Orthorhombic WRuIr2O8 from first principles

The starting structure is that of RuO2 (P4_2/mnm), with 1/2 of the Ru replaced by Ir and 1/4 of the Ru replaced by W in one ordered arrangement.

We optimised the atoms and lattice with plane-wave PBE in VASP, keeping the symmetry. For comparison we relaxed it with the machine-learned potential MACE-MPA-0 and r2SCAN (VASP).

Computing times, on virtual CPUs of a shared server
Method | k-points | One run
PBE (VASP) | 6×6×5 | 3.3 min on 1 CPU
r2SCAN (VASP) | 6×6×5 | 3.6 min on 2 CPUs
MACE-MPA-0 | n/a | under 1 s on 1 CPU
One run is the wall time to compute the 12-atom cell from scratch, at fixed geometry with those k-points, plus any analysis of its bands, orbitals and charges, which differs between methods.

The density of states is a broadened average over interpolated bands, and can be 20% or more from the value at the Fermi level itself. The k-mesh alone can make changes of about 3% in the density of states, so its trend here is hardly resolved.

The crystal is orthorhombic (Cmmm). Its primitive cell in POSCAR format:
WRuIr2O8
1.0
0 -3.3212 3.2513
0 3.3212 3.2513
-6.1887 0 0
O Ru W Ir
8 1 1 2
Direct
0.1969 0.8031 0.2653
0.8031 0.1969 0.2653
0.3005 0.3005 0
0.6995 0.6995 0
0.1969 0.8031 0.7347
0.8031 0.1969 0.7347
0.3015 0.3015 0.5
0.6985 0.6985 0.5
0 0 0
0 0 0.5
0.5 0.5 0.2474
0.5 0.5 0.7526

Method | Formation energy (eV/atom) | Volume per atom (Å³) | Bulk modulus (GPa) | Density of states within 0.4 eV of E_F (states/eV per atom)
PBE | −1.183 | 11.14 | n/a | 0.40
MACE-MPA-0 | n/a | 11.32 | 244 | n/a
r2SCAN | n/a | 10.92 | n/a | 0.33

It has no band gap in PBE, and the states at the Fermi level are mainly Ir d, Ru d and O p.

At 0 K, MACE-MPA-0 finds no imaginary vibration in a supercell of 48 atoms.